Crystal record: NaLi2CuZrSe4 (P-42m)

This crystal was modelled from NaCu3TiSe4 (P-43m) by replacing 66.7% of the Cu by Li in an ordered pattern, then replacing Ti by Zr.

We optimised the atoms and lattice with plane-wave PBE in GPAW, keeping the symmetry. We then ran the hybrid HSE06 (VASP) on the result. For comparison we relaxed it with the machine-learned potential PET-OMat-S.

Computing times, on virtual CPUs of a shared server
Method | k-points | One run
PBE (GPAW) | 5×6×5 | 2.7 min on 2 CPUs
HSE06 (VASP) | 3×3×3 | not given
PET-OMat-S | n/a | under 1 s on 1 CPU
One run is the wall time to compute the 9-atom cell from scratch, at fixed geometry with those k-points, plus any analysis of its bands, orbitals and charges, which differs between methods.

The HSE06 k-mesh misses a band edge, which was reached by a step of 0.17 eV along the PBE bands.

The crystal is tetragonal (P-42m). Its primitive cell in fractional coordinates:
a, b, c = 6.413, 5.878, 6.413 Å; α, β, γ = 90°, 90°, 90°
Na 0.5 0.5 0.5
Zr 0 0 0
Li 0 0 0.5
Li 0.5 0 0
Cu 0 0.5 0
Se 0.7739 0.2482 0.2261
Se 0.2261 0.2482 0.7739
Se 0.7739 0.7518 0.7739
Se 0.2261 0.7518 0.2261

Na has 4 Se at 2.89 Å.

At 0 K, PET-OMat-S finds no imaginary vibration in a supercell of 72 atoms.

Band gap (eV): PBE gives 2.07, HSE06 gives 3.10
Formation energy (eV/atom): PBE gives −1.071, PET-OMat-S gives −1.067
Volume per atom (Å³): PBE gives 26.85, PET-OMat-S gives 26.71
Bulk modulus (GPa): PET-OMat-S gives 25
Harmonic-mean electron mass (m_e): PBE gives 0.897

In PBE the gap is indirect; the valence edge is mainly Cu d and Se p; the conduction edge is mainly Zr d.